Relaxed structures: Al3B3N4As2

Hydrostatic pressure was applied to Al3B3N4As2. The atoms and the lattice relaxed at each pressure.

Al3B3N4As2 (P3m1), unstable to distortion according to a learned potential, relaxed in r2SCAN+D3(BJ) (VASP):
{"group": "P3m1", "cell": {"a": 2.946, "c": 20.689}, "sites": [["Al", "1a", 0, 0, 0.4095], ["Al", "1a", 0, 0, 0.5834], ["Al", "1a", 0, 0, 0.9996], ["As", "1b", "1/3", "2/3", 0.2393], ["As", "1b", "1/3", "2/3", 0.9103], ["B", "1a", 0, 0, 0.1057], ["B", "1a", 0, 0, 0.1845], ["B", "1a", 0, 0, 0.7498], ["N", "1b", "1/3", "2/3", 0.5872], ["N", "1c", "2/3", "1/3", 0.0668], ["N", "1c", "2/3", "1/3", 0.4133], ["N", "1c", "2/3", "1/3", 0.7506]]}

Al3B3N4As2 (P3m1), unstable to distortion according to a learned potential, relaxed in PBE+D3(BJ) (GPAW):
{"group": "P3m1", "cell": {"a": 2.954, "c": 20.068}, "sites": [["Al", "1a", 0, 0, 0.4086], ["Al", "1a", 0, 0, 0.5792], ["Al", "1a", 0, 0, 0.9977], ["As", "1b", "1/3", "2/3", 0.2464], ["As", "1b", "1/3", "2/3", 0.9045], ["B", "1a", 0, 0, 0.1079], ["B", "1a", 0, 0, 0.1893], ["B", "1a", 0, 0, 0.7457], ["N", "1b", "1/3", "2/3", 0.5868], ["N", "1c", "2/3", "1/3", 0.0697], ["N", "1c", "2/3", "1/3", 0.4172], ["N", "1c", "2/3", "1/3", 0.747]]}

Al3B3N4As2 (P3m1), at 1.5 GPa, relaxed in r2SCAN+D3(BJ) (VASP):
{"group": "P3m1", "cell": {"a": 2.937, "c": 20.028}, "sites": [["Al", "1a", 0, 0, 0.4108], ["Al", "1a", 0, 0, 0.5821], ["Al", "1a", 0, 0, 0.9975], ["As", "1b", "1/3", "2/3", 0.2447], ["As", "1b", "1/3", "2/3", 0.9055], ["B", "1a", 0, 0, 0.1069], ["B", "1a", 0, 0, 0.1882], ["B", "1a", 0, 0, 0.7465], ["N", "1b", "1/3", "2/3", 0.5871], ["N", "1c", "2/3", "1/3", 0.0672], ["N", "1c", "2/3", "1/3", 0.4161], ["N", "1c", "2/3", "1/3", 0.7476]]}

Al3B3N4As2 (P3m1), at 1.5 GPa, relaxed in PBE+D3(BJ) (GPAW):
{"group": "P3m1", "cell": {"a": 2.938, "c": 19.44}, "sites": [["Al", "1a", 0, 0, 0.4096], ["Al", "1a", 0, 0, 0.5784], ["Al", "1a", 0, 0, 0.9941], ["As", "1b", "1/3", "2/3", 0.2509], ["As", "1b", "1/3", "2/3", 0.898], ["B", "1a", 0, 0, 0.1079], ["B", "1a", 0, 0, 0.192], ["B", "1a", 0, 0, 0.7423], ["N", "1b", "1/3", "2/3", 0.59], ["N", "1c", "2/3", "1/3", 0.0695], ["N", "1c", "2/3", "1/3", 0.423], ["N", "1c", "2/3", "1/3", 0.7443]]}

Al3B3N4As2 (P3m1), at 3 GPa, relaxed in r2SCAN+D3(BJ) (VASP):
{"group": "P3m1", "cell": {"a": 2.928, "c": 19.6}, "sites": [["Al", "1a", 0, 0, 0.4115], ["Al", "1a", 0, 0, 0.5816], ["Al", "1a", 0, 0, 0.9956], ["As", "1b", "1/3", "2/3", 0.2479], ["As", "1b", "1/3", "2/3", 0.9017], ["B", "1a", 0, 0, 0.1072], ["B", "1a", 0, 0, 0.1902], ["B", "1a", 0, 0, 0.7444], ["N", "1b", "1/3", "2/3", 0.5882], ["N", "1c", "2/3", "1/3", 0.0671], ["N", "1c", "2/3", "1/3", 0.4187], ["N", "1c", "2/3", "1/3", 0.7459]]}

Al3B3N4As2 (P3m1), at 3 GPa, relaxed in PBE+D3(BJ) (GPAW):
{"group": "P3m1", "cell": {"a": 2.922, "c": 18.946}, "sites": [["Al", "1a", 0, 0, 0.4098], ["Al", "1a", 0, 0, 0.5763], ["Al", "1a", 0, 0, 0.9914], ["As", "1b", "1/3", "2/3", 0.2549], ["As", "1b", "1/3", "2/3", 0.8929], ["B", "1a", 0, 0, 0.1083], ["B", "1a", 0, 0, 0.1947], ["B", "1a", 0, 0, 0.7392], ["N", "1b", "1/3", "2/3", 0.5921], ["N", "1c", "2/3", "1/3", 0.07], ["N", "1c", "2/3", "1/3", 0.4283], ["N", "1c", "2/3", "1/3", 0.742]]}

Al3B3N4As2 (P3m1), at 4.5 GPa, relaxed in r2SCAN+D3(BJ) (VASP):
{"group": "P3m1", "cell": {"a": 2.918, "c": 19.252}, "sites": [["Al", "1a", 0, 0, 0.4118], ["Al", "1a", 0, 0, 0.5809], ["Al", "1a", 0, 0, 0.9938], ["As", "1b", "1/3", "2/3", 0.2505], ["As", "1b", "1/3", "2/3", 0.8984], ["B", "1a", 0, 0, 0.1074], ["B", "1a", 0, 0, 0.1918], ["B", "1a", 0, 0, 0.7428], ["N", "1b", "1/3", "2/3", 0.5894], ["N", "1c", "2/3", "1/3", 0.0672], ["N", "1c", "2/3", "1/3", 0.4213], ["N", "1c", "2/3", "1/3", 0.7446]]}

Al3B3N4As2 (P3m1), at 4.5 GPa, relaxed in PBE+D3(BJ) (GPAW):
{"group": "P3m1", "cell": {"a": 2.892, "c": 18.301}, "sites": [["Al", "1a", 0, 0, 0.4067], ["Al", "1a", 0, 0, 0.5675], ["Al", "1a", 0, 0, 0.9908], ["As", "1b", "1/3", "2/3", 0.2614], ["As", "1b", "1/3", "2/3", 0.8876], ["B", "1a", 0, 0, 0.1117], ["B", "1a", 0, 0, 0.2012], ["B", "1a", 0, 0, 0.7338], ["N", "1b", "1/3", "2/3", 0.5931], ["N", "1c", "2/3", "1/3", 0.073], ["N", "1c", "2/3", "1/3", 0.4353], ["N", "1c", "2/3", "1/3", 0.7381]]}
